Relaxed structures: TiNb2WAl12

One point defect at a time was put into TiNb2WAl12: Al vacancy (next to 8 Al, 3 Nb and 1 W); Nb vacancy (site 1 of 2); Nb vacancy (site 2 of 2). The perfect cell has 48 atoms. Its lattice was held, and the atoms relaxed.

TiNb2WAl12 (Cmm2), relaxed in r2SCAN+rVV10:
{"group": "Cmm2", "cell": {"a": 5.39, "b": 8.471, "c": 10.776}, "sites": [["Al", "2a", 0, 0, 0.2531], ["Al", "2a", 0, 0, 0.7474], ["Al", "2b", 0, 0.5, 0.0009], ["Al", "2b", 0, 0.5, 0.4986], ["Al", "4c", 0.25, 0.25, 0.1263], ["Al", "4c", 0.25, 0.25, 0.3752], ["Al", "4c", 0.25, 0.25, 0.6235], ["Al", "4c", 0.25, 0.25, 0.875], ["Nb", "2a", 0, 0, 0.0027], ["Nb", "2b", 0, 0.5, 0.7516], ["Ti", "2a", 0, 0, 0.498], ["W", "2b", 0, 0.5, 0.2476]]}

A neutral Al vacancy (next to 8 Al, 3 Nb and 1 W) in TiNb2WAl12 (Cmm2), 48-atom cell, relaxed in r2SCAN:
{"group": "Cmm2", "cell": {"a": 8.482, "b": 16.19, "c": 10.791}, "sites": [["Al", "2a", 0, 0, 0.5018], ["Al", "2b", 0, 0.5, 0.2506], ["Al", "2b", 0, 0.5, 0.749], ["Al", "4c", 0.25, 0.25, 0.1245], ["Al", "4c", 0.25, 0.25, 0.3756], ["Al", "4c", 0.25, 0.25, 0.6259], ["Al", "4c", 0.25, 0.25, 0.874], ["Al", "4e", 0, 0.1652, 0.7501], ["Al", "4e", 0, 0.1654, 0.2491], ["Al", "4e", 0, 0.3335, 0.5016], ["Al", "4e", 0, 0.3337, 0.9986], ["Al", "8f", 0.2424, 0.0818, 0.8759], ["Al", "8f", 0.2441, 0.0824, 0.1233], ["Al", "8f", 0.2498, 0.4166, 0.6262], ["Al", "8f", 0.2499, 0.4166, 0.3754], ["Nb", "2a", 0, 0, 0.2538], ["Nb", "2b", 0, 0.5, 0.9978], ["Nb", "4e", 0, 0.1688, 0.9981], ["Nb", "4e", 0, 0.3331, 0.2505], ["Ti", "2b", 0, 0.5, 0.5014], ["Ti", "4e", 0, 0.167, 0.5012], ["W", "2a", 0, 0, 0.7449], ["W", "4e", 0, 0.333, 0.7499]]}

A neutral Al vacancy (next to 8 Al, 3 Nb and 1 W) in TiNb2WAl12 (Cmm2), 48-atom cell, relaxed in PBEsol:
{"group": "Cmm2", "cell": {"a": 8.48, "b": 16.155, "c": 10.767}, "sites": [["Al", "2a", 0, 0, 0.5016], ["Al", "2b", 0, 0.5, 0.2505], ["Al", "2b", 0, 0.5, 0.7492], ["Al", "4c", 0.25, 0.25, 0.1245], ["Al", "4c", 0.25, 0.25, 0.3755], ["Al", "4c", 0.25, 0.25, 0.6257], ["Al", "4c", 0.25, 0.25, 0.8742], ["Al", "4e", 0, 0.1653, 0.7499], ["Al", "4e", 0, 0.1655, 0.2493], ["Al", "4e", 0, 0.3335, 0.5014], ["Al", "4e", 0, 0.3338, 0.9987], ["Al", "8f", 0.2418, 0.0817, 0.8763], ["Al", "8f", 0.2436, 0.0823, 0.1231], ["Al", "8f", 0.2498, 0.4166, 0.6261], ["Al", "8f", 0.2499, 0.4166, 0.3754], ["Nb", "2a", 0, 0, 0.2535], ["Nb", "2b", 0, 0.5, 0.998], ["Nb", "4e", 0, 0.1687, 0.9982], ["Nb", "4e", 0, 0.3331, 0.2504], ["Ti", "2b", 0, 0.5, 0.5013], ["Ti", "4e", 0, 0.167, 0.5011], ["W", "2a", 0, 0, 0.7452], ["W", "4e", 0, 0.333, 0.7499]]}

A neutral Al vacancy (next to 8 Al, 3 Nb and 1 W) in TiNb2WAl12 (Cmm2), 48-atom cell, relaxed in r2SCAN+rVV10:
{"group": "Cmm2", "cell": {"a": 8.471, "b": 16.169, "c": 10.776}, "sites": [["Al", "2a", 0, 0, 0.5019], ["Al", "2b", 0, 0.5, 0.2505], ["Al", "2b", 0, 0.5, 0.7491], ["Al", "4c", 0.25, 0.25, 0.1245], ["Al", "4c", 0.25, 0.25, 0.3756], ["Al", "4c", 0.25, 0.25, 0.6259], ["Al", "4c", 0.25, 0.25, 0.874], ["Al", "4e", 0, 0.1652, 0.7501], ["Al", "4e", 0, 0.1655, 0.249], ["Al", "4e", 0, 0.3335, 0.5016], ["Al", "4e", 0, 0.3337, 0.9986], ["Al", "8f", 0.2424, 0.0818, 0.876], ["Al", "8f", 0.2441, 0.0824, 0.1233], ["Al", "8f", 0.2499, 0.4166, 0.6262], ["Al", "8f", 0.2499, 0.4166, 0.3754], ["Nb", "2a", 0, 0, 0.2538], ["Nb", "2b", 0, 0.5, 0.9977], ["Nb", "4e", 0, 0.1687, 0.998], ["Nb", "4e", 0, 0.3331, 0.2506], ["Ti", "2b", 0, 0.5, 0.5014], ["Ti", "4e", 0, 0.1669, 0.5011], ["W", "2a", 0, 0, 0.745], ["W", "4e", 0, 0.333, 0.7498]]}

A neutral Nb vacancy (site 1 of 2) in TiNb2WAl12 (Cmm2), 48-atom cell, relaxed in r2SCAN:
{"group": "Cmm2", "cell": {"a": 8.482, "b": 16.19, "c": 10.791}, "sites": [["Al", "2a", 0, 0, 0.2439], ["Al", "2a", 0, 0, 0.7591], ["Al", "2b", 0, 0.5, 0.5015], ["Al", "2b", 0, 0.5, 0.9986], ["Al", "4c", 0.25, 0.25, 0.1238], ["Al", "4c", 0.25, 0.25, 0.3756], ["Al", "4c", 0.25, 0.25, 0.6253], ["Al", "4c", 0.25, 0.25, 0.8742], ["Al", "4e", 0, 0.159, 0.9984], ["Al", "4e", 0, 0.166, 0.5016], ["Al", "4e", 0, 0.3329, 0.2521], ["Al", "4e", 0, 0.3331, 0.7471], ["Al", "8f", 0.2486, 0.4165, 0.8736], ["Al", "8f", 0.2486, 0.0832, 0.377], ["Al", "8f", 0.2487, 0.0832, 0.6248], ["Al", "8f", 0.2492, 0.4163, 0.1252], ["Nb", "2b", 0, 0.5, 0.2484], ["Nb", "4e", 0, 0.1659, 0.2476], ["Nb", "4e", 0, 0.333, 0.9976], ["Ti", "2a", 0, 0, 0.5026], ["Ti", "4e", 0, 0.3324, 0.5016], ["W", "2b", 0, 0.5, 0.7512], ["W", "4e", 0, 0.1658, 0.7527]]}

A neutral Nb vacancy (site 1 of 2) in TiNb2WAl12 (Cmm2), 48-atom cell, relaxed in PBEsol:
{"group": "Cmm2", "cell": {"a": 8.48, "b": 16.155, "c": 10.767}, "sites": [["Al", "2a", 0, 0, 0.2429], ["Al", "2a", 0, 0, 0.7603], ["Al", "2b", 0, 0.5, 0.5012], ["Al", "2b", 0, 0.5, 0.9987], ["Al", "4c", 0.25, 0.25, 0.1237], ["Al", "4c", 0.25, 0.25, 0.3755], ["Al", "4c", 0.25, 0.25, 0.6253], ["Al", "4c", 0.25, 0.25, 0.8745], ["Al", "4e", 0, 0.1582, 0.9986], ["Al", "4e", 0, 0.166, 0.5014], ["Al", "4e", 0, 0.3329, 0.2522], ["Al", "4e", 0, 0.3331, 0.7472], ["Al", "8f", 0.2483, 0.4164, 0.8737], ["Al", "8f", 0.2485, 0.0832, 0.3768], ["Al", "8f", 0.2486, 0.0832, 0.6247], ["Al", "8f", 0.2489, 0.4163, 0.1253], ["Nb", "2b", 0, 0.5, 0.2484], ["Nb", "4e", 0, 0.166, 0.2477], ["Nb", "4e", 0, 0.3329, 0.9978], ["Ti", "2a", 0, 0, 0.5025], ["Ti", "4e", 0, 0.3324, 0.5016], ["W", "2b", 0, 0.5, 0.7508], ["W", "4e", 0, 0.1659, 0.7526]]}

A neutral Nb vacancy (site 1 of 2) in TiNb2WAl12 (Cmm2), 48-atom cell, relaxed in r2SCAN+rVV10:
{"group": "Cmm2", "cell": {"a": 8.471, "b": 16.169, "c": 10.776}, "sites": [["Al", "2a", 0, 0, 0.2437], ["Al", "2a", 0, 0, 0.7594], ["Al", "2b", 0, 0.5, 0.5015], ["Al", "2b", 0, 0.5, 0.9986], ["Al", "4c", 0.25, 0.25, 0.1238], ["Al", "4c", 0.25, 0.25, 0.3756], ["Al", "4c", 0.25, 0.25, 0.6252], ["Al", "4c", 0.25, 0.25, 0.8741], ["Al", "4e", 0, 0.1589, 0.9984], ["Al", "4e", 0, 0.166, 0.5016], ["Al", "4e", 0, 0.3329, 0.2522], ["Al", "4e", 0, 0.3332, 0.7471], ["Al", "8f", 0.2487, 0.0832, 0.6248], ["Al", "8f", 0.2487, 0.4165, 0.8737], ["Al", "8f", 0.2487, 0.0832, 0.377], ["Al", "8f", 0.2493, 0.4164, 0.1251], ["Nb", "2b", 0, 0.5, 0.2484], ["Nb", "4e", 0, 0.166, 0.2477], ["Nb", "4e", 0, 0.3329, 0.9976], ["Ti", "2a", 0, 0, 0.5026], ["Ti", "4e", 0, 0.3324, 0.5016], ["W", "2b", 0, 0.5, 0.751], ["W", "4e", 0, 0.166, 0.7526]]}

A neutral Nb vacancy (site 2 of 2) in TiNb2WAl12 (Cmm2), 48-atom cell, relaxed in r2SCAN:
{"group": "Cmm2", "cell": {"a": 8.482, "b": 16.19, "c": 10.791}, "sites": [["Al", "2a", 0, 0, 0.0103], ["Al", "2a", 0, 0, 0.4913], ["Al", "2b", 0, 0.5, 0.2524], ["Al", "2b", 0, 0.5, 0.7479], ["Al", "4c", 0.25, 0.25, 0.1251], ["Al", "4c", 0.25, 0.25, 0.3749], ["Al", "4c", 0.25, 0.25, 0.6243], ["Al", "4c", 0.25, 0.25, 0.874], ["Al", "4e", 0, 0.1595, 0.2521], ["Al", "4e", 0, 0.1661, 0.7466], ["Al", "4e", 0, 0.3333, 0.5016], ["Al", "4e", 0, 0.3333, 0.9992], ["Al", "8f", 0.2487, 0.0831, 0.8738], ["Al", "8f", 0.2489, 0.0831, 0.625], ["Al", "8f", 0.2497, 0.4164, 0.1245], ["Al", "8f", 0.25, 0.0835, 0.3775], ["Nb", "2b", 0, 0.5, 0.9983], ["Nb", "4e", 0, 0.1663, 0.9973], ["Nb", "4e", 0, 0.3334, 0.2487], ["Ti", "2b", 0, 0.5, 0.5012], ["Ti", "4e", 0, 0.1658, 0.5008], ["W", "2a", 0, 0, 0.7525], ["W", "4e", 0, 0.3323, 0.7527]]}

A neutral Nb vacancy (site 2 of 2) in TiNb2WAl12 (Cmm2), 48-atom cell, relaxed in PBEsol:
{"group": "Cmm2", "cell": {"a": 8.48, "b": 16.155, "c": 10.767}, "sites": [["Al", "2a", 0, 0, 0.0113], ["Al", "2a", 0, 0, 0.4905], ["Al", "2b", 0, 0.5, 0.2524], ["Al", "2b", 0, 0.5, 0.748], ["Al", "4c", 0.25, 0.25, 0.1252], ["Al", "4c", 0.25, 0.25, 0.3747], ["Al", "4c", 0.25, 0.25, 0.6242], ["Al", "4c", 0.25, 0.25, 0.8741], ["Al", "4e", 0, 0.1588, 0.2521], ["Al", "4e", 0, 0.1661, 0.7466], ["Al", "4e", 0, 0.3333, 0.9993], ["Al", "4e", 0, 0.3333, 0.5014], ["Al", "8f", 0.2486, 0.0831, 0.874], ["Al", "8f", 0.2489, 0.0831, 0.625], ["Al", "8f", 0.2494, 0.4164, 0.1244], ["Al", "8f", 0.2497, 0.4164, 0.3774], ["Nb", "2b", 0, 0.5, 0.9984], ["Nb", "4e", 0, 0.1663, 0.9974], ["Nb", "4e", 0, 0.3333, 0.2487], ["Ti", "2b", 0, 0.5, 0.5011], ["Ti", "4e", 0, 0.1659, 0.5008], ["W", "2a", 0, 0, 0.7525], ["W", "4e", 0, 0.3322, 0.7526]]}

A neutral Nb vacancy (site 2 of 2) in TiNb2WAl12 (Cmm2), 48-atom cell, relaxed in r2SCAN+rVV10:
{"group": "Cmm2", "cell": {"a": 8.471, "b": 16.169, "c": 10.776}, "sites": [["Al", "2a", 0, 0, 0.0104], ["Al", "2a", 0, 0, 0.4912], ["Al", "2b", 0, 0.5, 0.2525], ["Al", "2b", 0, 0.5, 0.7479], ["Al", "4c", 0.25, 0.25, 0.1251], ["Al", "4c", 0.25, 0.25, 0.3749], ["Al", "4c", 0.25, 0.25, 0.6243], ["Al", "4c", 0.25, 0.25, 0.8739], ["Al", "4e", 0, 0.1593, 0.2521], ["Al", "4e", 0, 0.1661, 0.7465], ["Al", "4e", 0, 0.3333, 0.9992], ["Al", "4e", 0, 0.3334, 0.5017], ["Al", "8f", 0.2487, 0.0831, 0.8738], ["Al", "8f", 0.249, 0.0832, 0.625], ["Al", "8f", 0.2498, 0.4164, 0.1245], ["Al", "8f", 0.25, 0.0836, 0.3776], ["Nb", "2b", 0, 0.5, 0.9984], ["Nb", "4e", 0, 0.1663, 0.9972], ["Nb", "4e", 0, 0.3333, 0.2486], ["Ti", "2b", 0, 0.5, 0.5013], ["Ti", "4e", 0, 0.1658, 0.5008], ["W", "2a", 0, 0, 0.7525], ["W", "4e", 0, 0.3322, 0.7527]]}
